Relaxed structures: Ga2NP

In Ga2NP, every P atom was replaced by As or Sb. Each began in the structure of Ga2NP, and the atoms and the lattice relaxed within its symmetry.

Ga2NSb (P3m1), unstable to distortion according to a learned potential, relaxed in PBEsol (ABINIT):
{"group": "P3m1", "cell": {"a": 3.593, "c": 6.708}, "sites": [["Ga", "1a", 0, 0, 0.0841], ["Ga", "1b", "1/3", "2/3", 0.4404], ["N", "1a", 0, 0, 0.3738], ["Sb", "1b", "1/3", "2/3", 0.8517]]}
